Relaxed structures: Na2AgPO4

Films of Na2AgPO4 with (100) faces were cut to different thicknesses. Each has the bulk's composition, and bare surfaces. Indices refer to the conventional cell of the ordered crystal (I-42m). The in-plane lattice was held at the bulk's, and all atoms relaxed.

The (100) surface of Na2AgPO4 (I-42m), 4.8 Å film, relaxed in r2SCAN (VASP):
16
Lattice="9.1421 0 0 0 4.8668 0 0 0 17.1882" pbc="T T F"
Ag 4.571 2.433 6.343
O 5.652 0.69 6.981
O 3.49 4.177 6.981
P 4.571 0 7.864
Na 1.619 0.528 7.863
Na 7.523 4.339 7.863
O 8.404 1.416 8.445
O 0.738 3.451 8.445
O 3.833 1.017 8.743
O 5.309 3.849 8.743
Na 6.19 1.905 9.325
P 0 2.433 9.324
Na 2.952 2.962 9.325
O 1.081 1.744 10.207
O 8.061 3.123 10.207
Ag 0 0 10.845

The (100) surface of Na2AgPO4 (I-42m), 4.8 Å film, relaxed in PBEsol (VASP):
16
Lattice="9.3579 0 0 0 4.8233 0 0 0 17.1882" pbc="T T F"
Ag 4.679 2.412 6.433
O 5.762 0.702 7.015
O 3.596 4.121 7.015
Na 1.689 0.52 7.809
Na 7.669 4.304 7.809
P 4.679 0 7.914
O 8.587 1.411 8.388
O 0.771 3.413 8.388
O 3.908 1.001 8.801
O 5.45 3.822 8.801
P 0 2.412 9.274
Na 6.368 1.892 9.379
Na 2.99 2.931 9.379
O 1.083 1.71 10.173
O 8.275 3.114 10.173
Ag 0 0 10.755

The (100) surface of Na2AgPO4 (I-42m), 7.2 Å film, relaxed in r2SCAN (VASP):
24
Lattice="9.1421 0 0 0 4.8668 0 0 0 19.6003" pbc="T T F"
O 8.068 1.758 6.425
O 1.074 3.109 6.425
Na 1.866 0.174 6.807
Na 7.276 4.693 6.807
P 0 2.433 7.276
Ag 4.571 2.433 7.923
O 0.768 1.436 8.203
O 8.374 3.431 8.203
O 5.532 0.817 8.897
O 3.61 4.05 8.897
Ag 0 0 9.8
P 4.571 0 9.8
Na 1.976 2.433 9.8
Na 7.166 2.433 9.8
O 3.61 0.817 10.704
O 5.532 4.05 10.704
O 8.374 1.436 11.397
O 0.768 3.431 11.397
Ag 4.571 2.433 11.678
P 0 2.433 12.324
Na 7.276 0.174 12.793
Na 1.866 4.693 12.793
O 1.074 1.758 13.175
O 8.068 3.109 13.175

The (100) surface of Na2AgPO4 (I-42m), 7.2 Å film, relaxed in PBEsol (VASP):
24
Lattice="9.3579 0 0 0 4.8233 0 0 0 19.6003" pbc="T T F"
O 8.278 1.74 6.402
O 1.08 3.083 6.402
Na 1.829 0.248 6.665
Na 7.529 4.576 6.665
P 0 2.412 7.27
Ag 4.679 2.412 8.107
O 0.771 1.403 8.199
O 8.586 3.421 8.199
O 5.672 0.786 8.879
O 3.686 4.037 8.879
Ag 0 0 9.8
P 4.679 0 9.8
Na 1.972 2.412 9.8
Na 7.386 2.412 9.8
O 3.686 0.786 10.721
O 5.672 4.037 10.721
O 8.586 1.403 11.401
O 0.771 3.421 11.401
Ag 4.679 2.412 11.493
P 0 2.412 12.33
Na 7.529 0.248 12.935
Na 1.829 4.576 12.935
O 1.08 1.74 13.198
O 8.278 3.083 13.198

The (100) surface of Na2AgPO4 (I-42m), 9.6 Å film, relaxed in r2SCAN (VASP):
32
Lattice="9.1421 0 0 0 4.8668 0 0 0 22.0124" pbc="T T F"
O 8.046 1.782 6.687
O 1.096 3.084 6.687
Na 1.927 0.17 7.051
Na 7.215 4.697 7.051
P 0 2.433 7.518
Ag 4.571 2.433 7.808
O 0.738 1.416 8.458
O 8.405 3.45 8.458
O 5.589 0.743 8.589
O 3.553 4.124 8.589
P 4.571 0 9.513
Na 7.021 2.263 9.749
Na 2.121 2.603 9.749
Ag 0 0 10.027
O 3.718 0.954 10.366
O 5.424 3.913 10.366
O 8.289 1.479 11.646
O 0.853 3.387 11.646
Ag 4.571 2.433 11.986
Na 2.45 0.17 12.263
Na 6.692 4.697 12.263
P 0 2.433 12.5
O 1.018 1.691 13.424
O 8.124 3.176 13.424
O 5.309 1.017 13.554
O 3.833 3.85 13.554
Ag 0 0 14.205
P 4.571 0 14.494
Na 6.498 2.263 14.962
Na 2.644 2.603 14.962
O 3.475 0.651 15.326
O 5.667 4.216 15.326

The (100) surface of Na2AgPO4 (I-42m), 9.6 Å film, relaxed in PBEsol (VASP):
32
Lattice="9.3579 0 0 0 4.8233 0 0 0 22.0124" pbc="T T F"
O 8.257 1.754 6.715
O 1.101 3.069 6.715
Na 1.954 0.201 7.037
Na 7.404 4.623 7.037
P 0 2.412 7.553
Ag 4.679 2.412 7.901
O 0.757 1.394 8.498
O 8.601 3.429 8.498
O 5.716 0.732 8.569
O 3.642 4.091 8.569
P 4.679 0 9.506
Na 7.196 2.233 9.748
Na 2.162 2.59 9.748
Ag 0 0 10.042
O 3.819 0.961 10.363
O 5.539 3.862 10.363
O 8.498 1.451 11.649
O 0.86 3.373 11.649
Ag 4.679 2.412 11.971
Na 2.517 0.179 12.265
Na 6.84 4.645 12.265
P 0 2.412 12.507
O 1.037 1.679 13.443
O 8.321 3.144 13.443
O 5.436 1.018 13.515
O 3.922 3.806 13.515
Ag 0 0 14.111
P 4.679 0 14.46
Na 6.632 2.211 14.976
Na 2.725 2.612 14.976
O 3.578 0.658 15.298
O 5.779 4.166 15.298

The (100) surface of Na2AgPO4 (I-42m), 12.1 Å film, relaxed in r2SCAN (VASP):
40
Lattice="9.1421 0 0 0 4.8668 0 0 0 24.4245" pbc="T T F"
O 8.015 1.828 6.511
O 1.127 3.039 6.511
Na 1.924 0.117 6.951
Na 7.218 4.75 6.951
P 0 2.433 7.34
Ag 4.571 2.433 7.923
O 0.698 1.387 8.273
O 8.444 3.48 8.273
O 5.598 0.726 8.713
O 3.545 4.141 8.713
P 4.571 0 9.643
Na 7.051 2.39 9.625
Na 2.091 2.476 9.625
Ag 0 0 9.91
O 3.761 0.979 10.517
O 5.381 3.888 10.517
O 8.202 1.555 11.357
O 0.94 3.312 11.357
Na 2.367 0 12.212
Na 6.775 0 12.212
P 0 2.433 12.212
Ag 4.571 2.433 12.212
O 0.94 1.555 13.068
O 8.202 3.312 13.068
O 5.381 0.979 13.908
O 3.761 3.888 13.908
Ag 0 0 14.515
P 4.571 0 14.782
Na 2.091 2.39 14.8
Na 7.051 2.476 14.8
O 3.545 0.726 15.711
O 5.598 4.141 15.711
O 8.444 1.387 16.151
O 0.698 3.48 16.151
Ag 4.571 2.433 16.501
P 0 2.433 17.084
Na 7.218 0.117 17.474
Na 1.924 4.75 17.474
O 1.127 1.828 17.914
O 8.015 3.039 17.914

The (100) surface of Na2AgPO4 (I-42m), 12.1 Å film, relaxed in PBEsol (VASP):
40
Lattice="9.3579 0 0 0 4.8233 0 0 0 24.4245" pbc="T T F"
O 8.234 1.79 6.514
O 1.124 3.033 6.514
Na 1.934 0.167 6.888
Na 7.424 4.656 6.888
P 0 2.412 7.356
Ag 4.679 2.412 8.065
O 0.725 1.37 8.293
O 8.633 3.453 8.293
O 5.722 0.719 8.733
O 3.636 4.105 8.733
Na 7.229 2.365 9.633
Na 2.129 2.458 9.633
P 4.679 0 9.674
Ag 0 0 9.904
O 3.855 0.982 10.552
O 5.502 3.841 10.552
O 8.411 1.527 11.349
O 0.947 3.296 11.349
Na 2.397 0 12.212
Na 6.96 0 12.212
P 0 2.412 12.212
Ag 4.679 2.412 12.212
O 0.947 1.527 13.075
O 8.411 3.296 13.075
O 5.502 0.982 13.873
O 3.855 3.841 13.873
Ag 0 0 14.521
P 4.679 0 14.751
Na 2.129 2.365 14.792
Na 7.229 2.458 14.792
O 3.636 0.719 15.692
O 5.722 4.105 15.692
O 8.633 1.37 16.132
O 0.725 3.453 16.132
Ag 4.679 2.412 16.36
P 0 2.412 17.069
Na 7.424 0.167 17.537
Na 1.934 4.656 17.537
O 1.124 1.79 17.911
O 8.234 3.033 17.911
